Relaxed structures: Zr3TiMoC5

One point defect at a time was put into Zr3TiMoC5: C vacancy (site 3 of 5); Ti-on-Zr antisite (site 3 of 3); O interstitial. The perfect cell has 30 atoms. Its lattice was held, and the atoms relaxed.

Zr3TiMoC5 (Cm), relaxed in PBEsol:
{"group": "Cm", "cell": {"a": 5.539, "b": 3.198, "c": 13.198, "beta": 98.04}, "sites": [["C", "2a", 0.0034, 0, 0.0102], ["C", "2a", 0.0997, 0.5, 0.7993], ["C", "2a", 0.1963, 0, 0.589], ["C", "2a", 0.302, 0.5, 0.4059], ["C", "2a", 0.3985, 0, 0.1954], ["Mo", "2a", 0.4992, 0, 0.4973], ["Ti", "2a", 0.2007, 0.5, 0.1026], ["Zr", "2a", 0.0997, 0, 0.2997], ["Zr", "2a", 0.3019, 0, 0.9055], ["Zr", "2a", 0.3986, 0.5, 0.6953]]}

A neutral C vacancy (site 3 of 5) in Zr3TiMoC5 (Cm), 30-atom cell, relaxed in PBEsol:
29
Lattice="0 5.539 0 -4.7969 2.7695 0 -1.599 0.9232 13.0686" pbc="T T T"
Zr -4.796 6.462 1.208
Zr -1.599 0.924 1.273
Zr -3.199 3.693 1.273
C -3.195 1.848 2.626
C -4.797 4.613 2.626
C -1.601 4.617 2.632
Zr -1.598 2.772 3.979
Zr -3.198 5.539 3.98
Zr -4.799 8.306 3.979
C -1.599 0.924 5.378
C -3.198 3.693 5.379
C -4.797 6.462 5.374
Mo -3.198 1.846 6.562
Mo -4.797 4.616 6.562
Mo -1.597 4.615 6.618
C -4.79 2.773 7.789
C -1.599 2.762 7.789
C -3.204 5.543 7.79
Zr -1.599 0.988 9.08
Zr -3.254 3.66 9.08
Zr -4.741 6.43 9.082
C -3.198 1.847 10.517
C -4.797 4.616 10.517
Ti -1.599 2.616 11.766
Ti -4.664 2.846 11.766
Ti -3.33 5.615 11.767
C -1.599 0.923 12.908
C -3.198 3.693 12.908
C -4.797 6.462 12.909

A neutral Ti-on-Zr antisite (site 3 of 3) in Zr3TiMoC5 (Cm), 30-atom cell, relaxed in PBEsol:
30
Lattice="0 5.539 0 -4.7969 2.7695 0 -1.599 0.9232 13.0686" pbc="T T T"
Zr -3.2 3.694 1.262
Zr -4.795 6.464 1.262
Zr -1.599 6.46 1.262
C -3.154 1.872 2.669
C -4.841 4.642 2.669
C -1.599 4.565 2.669
Ti -1.6 2.77 3.894
Zr -4.798 2.77 4.014
Zr -3.199 5.539 4.013
C -1.599 0.983 5.323
C -3.147 3.663 5.322
C -4.849 6.432 5.323
Mo -3.114 1.896 6.546
Mo -1.602 4.518 6.546
Mo -4.88 4.665 6.546
C -4.797 2.77 7.729
C -3.198 5.539 7.73
C -1.598 2.769 7.782
Zr -1.598 0.922 9.144
Zr -3.197 3.692 9.143
Zr -4.795 6.462 9.144
C -4.796 4.615 10.518
C -1.599 4.617 10.517
C -3.199 7.385 10.517
Ti -4.793 2.771 11.736
Ti -1.601 2.771 11.743
Ti -3.197 5.535 11.736
C -1.599 0.925 12.959
C -3.196 3.692 12.956
C -4.798 6.462 12.959

A neutral O interstitial in Zr3TiMoC5 (Cm), 30-atom cell, relaxed in PBEsol:
31
Lattice="0 5.539 0 -4.7969 2.7695 0 -1.599 0.9232 13.0686" pbc="T T T"
O -2.566 2.188 0.112
Zr -1.493 0.916 1.347
Zr -3.136 3.755 1.343
Zr -4.716 6.49 1.282
C -3.156 1.848 2.73
C -4.743 4.626 2.686
C -1.548 4.627 2.687
Zr -1.565 2.769 4.023
Zr -3.163 5.544 4.028
Zr -4.761 2.767 4.084
C -1.582 0.925 5.402
C -3.166 3.687 5.399
C -4.774 6.445 5.397
Mo -1.673 4.551 6.601
Mo -4.785 4.697 6.594
Mo -3.103 7.326 6.601
C -4.795 8.286 7.695
C -1.604 2.754 7.789
C -3.196 5.512 7.788
Zr -3.22 3.659 9.13
Zr -4.809 6.421 9.094
Zr -1.621 6.44 9.095
C -4.818 4.558 10.499
C -1.634 4.574 10.462
C -3.24 7.364 10.499
Ti -4.931 8.208 11.497
Ti -1.52 2.726 11.727
Ti -3.18 5.597 11.727
C -4.826 6.32 12.918
C -1.717 6.477 12.925
C -2.997 3.787 13.001
